Relaxed structures: Rb4SeTe

Films of Rb4SeTe with (11-20) faces were cut to different thicknesses. Each has the bulk's composition, and bare surfaces. Indices refer to the conventional cell of the ordered crystal (R-3m). On the cubic axes of the simpler crystal in which Se and Te aren't told apart, (11-20) is of the type {110}. The in-plane lattice was held at the bulk's, and all atoms relaxed.

Rb4SeTe (R-3m), relaxed in HSE06 (VASP):
{"group": "R-3m", "cell": {"a": 5.88, "c": 28.791}, "sites": [["Rb", "6c", 0, 0, 0.1289], ["Rb", "6c", 0, 0, 0.3792], ["Se", "3b", 0, 0, 0.5], ["Te", "3a", 0, 0, 0]]}

The (11-20) surface of Rb4SeTe (R-3m), 5.8 Å film, relaxed in HSE06 (VASP):
12
Lattice="10.1804 -0.0011 0 -3.3955 9.6023 0 0 0 15.8967" pbc="T T F"
Rb 5.111 3.358 6.364
Rb 1.674 6.243 6.364
Rb 8.233 1.171 6.577
Te -1.698 4.801 6.573
Rb -1.448 8.43 6.577
Se 5.09 -0.001 7.04
Se 3.392 4.801 8.856
Te 0 0 9.323
Rb 0.249 3.629 9.32
Rb 6.536 5.973 9.32
Rb 3.372 1.442 9.532
Rb 3.413 8.159 9.532

The (11-20) surface of Rb4SeTe (R-3m), 5.8 Å film, relaxed in PBEsol (VASP):
12
Lattice="10.0415 0 0 -3.3482 9.4684 0 0 0 15.8967" pbc="T T F"
Rb 5.039 3.313 6.372
Rb 1.655 6.155 6.372
Rb 8.128 1.15 6.584
Te -1.674 4.734 6.585
Rb -1.434 8.318 6.584
Se 5.021 0 7.052
Se 3.347 4.734 8.845
Te 0 0 9.312
Rb 0.24 3.584 9.313
Rb 6.454 5.885 9.313
Rb 3.329 1.421 9.525
Rb 3.365 8.048 9.525

The (11-20) surface of Rb4SeTe (R-3m), 5.8 Å film, relaxed in r2SCAN (VASP):
12
Lattice="10.1732 0 0 -3.3921 9.5928 0 0 0 15.8967" pbc="T T F"
Rb 5.105 3.354 6.353
Rb 1.676 6.238 6.353
Rb 8.23 1.166 6.559
Te -1.696 4.796 6.569
Rb -1.449 8.427 6.559
Se 5.087 0 7.038
Se 3.391 4.796 8.858
Te 0 0 9.328
Rb 0.247 3.631 9.338
Rb 6.534 5.962 9.338
Rb 3.372 1.442 9.544
Rb 3.409 8.151 9.544

The (11-20) surface of Rb4SeTe (R-3m), 8.7 Å film, relaxed in HSE06 (VASP):
18
Lattice="10.1804 -0.0011 0 -3.3955 9.6023 0 0 0 18.7933" pbc="T T F"
Rb 8.257 1.184 6.429
Rb -1.472 8.417 6.429
Te -1.698 4.801 6.45
Rb 5.107 3.422 6.576
Rb 1.678 6.179 6.576
Se 5.09 -0.001 6.7
Te 0 0 9.397
Rb 3.439 1.239 9.397
Rb 0.081 3.633 9.397
Se 3.392 4.801 9.397
Rb 6.704 5.968 9.397
Rb 3.346 8.363 9.397
Se 5.09 -0.001 12.093
Rb 5.107 3.422 12.218
Rb 1.678 6.179 12.218
Te -1.698 4.801 12.343
Rb 8.257 1.184 12.364
Rb -1.472 8.417 12.364

The (11-20) surface of Rb4SeTe (R-3m), 8.7 Å film, relaxed in PBEsol (VASP):
18
Lattice="10.0415 0 0 -3.3482 9.4684 0 0 0 18.7933" pbc="T T F"
Rb 8.152 1.164 6.464
Te -1.674 4.734 6.483
Rb -1.459 8.305 6.464
Rb 5.033 3.38 6.609
Rb 1.66 6.089 6.609
Se 5.021 0 6.73
Te 0 0 9.397
Rb 3.392 1.226 9.397
Rb 0.079 3.586 9.397
Se 3.347 4.734 9.397
Rb 6.614 5.882 9.397
Rb 3.302 8.243 9.397
Se 5.021 0 12.063
Rb 5.033 3.38 12.184
Rb 1.66 6.089 12.184
Rb 8.152 1.164 12.329
Te -1.674 4.734 12.311
Rb -1.459 8.305 12.329

The (11-20) surface of Rb4SeTe (R-3m), 8.7 Å film, relaxed in r2SCAN (VASP):
18
Lattice="10.1732 0 0 -3.3921 9.5928 0 0 0 18.7933" pbc="T T F"
Rb 8.255 1.176 6.419
Te -1.696 4.796 6.446
Rb -1.474 8.416 6.419
Rb 5.097 3.42 6.576
Rb 1.684 6.172 6.576
Se 5.087 0 6.701
Te 0 0 9.397
Rb 3.438 1.246 9.397
Rb 0.084 3.635 9.397
Se 3.391 4.796 9.397
Rb 6.697 5.958 9.397
Rb 3.343 8.347 9.397
Se 5.087 0 12.092
Rb 5.097 3.42 12.218
Rb 1.684 6.172 12.218
Te -1.696 4.796 12.348
Rb 8.255 1.176 12.374
Rb -1.474 8.416 12.374

The (11-20) surface of Rb4SeTe (R-3m), 11.6 Å film, relaxed in HSE06 (VASP):
24
Lattice="10.1804 -0.0011 0 -3.3955 9.6023 0 0 0 21.69" pbc="T T F"
Rb 8.238 1.174 6.39
Te -1.698 4.801 6.444
Rb -1.453 8.428 6.39
Rb 5.091 3.405 6.542
Rb 1.694 6.196 6.542
Se 5.09 -0.001 6.829
Te 0 0 9.248
Se 3.392 4.801 9.239
Rb 0.086 3.63 9.359
Rb 6.699 5.971 9.359
Rb 3.45 1.231 9.517
Rb 3.335 8.371 9.517
Rb 5.033 3.57 12.173
Rb 1.752 6.032 12.173
Rb 8.396 1.17 12.331
Rb -1.612 8.432 12.331
Te -1.698 4.801 12.442
Se 5.09 -0.001 12.451
Se 3.392 4.801 14.861
Rb 3.392 1.395 15.148
Rb 3.393 8.206 15.148
Te 0 0 15.246
Rb 0.245 3.627 15.3
Rb 6.54 5.975 15.3

The (11-20) surface of Rb4SeTe (R-3m), 11.6 Å film, relaxed in PBEsol (VASP):
24
Lattice="10.0415 0 0 -3.3482 9.4684 0 0 0 21.69" pbc="T T F"
Rb 8.132 1.154 6.442
Rb -1.439 8.315 6.442
Te -1.674 4.734 6.5
Rb 5.018 3.363 6.595
Rb 1.675 6.106 6.595
Se 5.021 0 6.88
Te 0 0 9.268
Se 3.347 4.734 9.262
Rb 0.084 3.584 9.385
Rb 6.609 5.885 9.385
Rb 3.404 1.217 9.54
Rb 3.29 8.252 9.54
Rb 4.964 3.518 12.15
Rb 1.729 5.951 12.15
Rb 8.283 1.151 12.305
Rb -1.59 8.318 12.305
Se 5.021 0 12.428
Te -1.674 4.734 12.422
Se 3.347 4.734 14.81
Rb 3.349 1.372 15.095
Rb 3.344 8.097 15.095
Te 0 0 15.19
Rb 0.235 3.58 15.248
Rb 6.458 5.888 15.248

The (11-20) surface of Rb4SeTe (R-3m), 11.6 Å film, relaxed in r2SCAN (VASP):
24
Lattice="10.1732 0 0 -3.3921 9.5928 0 0 0 21.69" pbc="T T F"
Rb 8.234 1.167 6.38
Te -1.696 4.796 6.445
Rb -1.453 8.425 6.38
Rb 5.083 3.403 6.541
Rb 1.698 6.19 6.541
Se 5.087 0 6.839
Te 0 0 9.249
Se 3.391 4.796 9.243
Rb 0.09 3.633 9.37
Rb 6.691 5.96 9.37
Rb 3.45 1.238 9.53
Rb 3.331 8.355 9.53
Rb 5.027 3.559 12.16
Rb 1.754 6.034 12.16
Rb 8.387 1.164 12.32
Rb -1.606 8.429 12.32
Se 5.087 0 12.447
Te -1.696 4.796 12.441
Se 3.391 4.796 14.851
Rb 3.394 1.393 15.149
Rb 3.387 8.199 15.149
Te 0 0 15.245
Rb 0.244 3.629 15.31
Rb 6.537 5.964 15.31
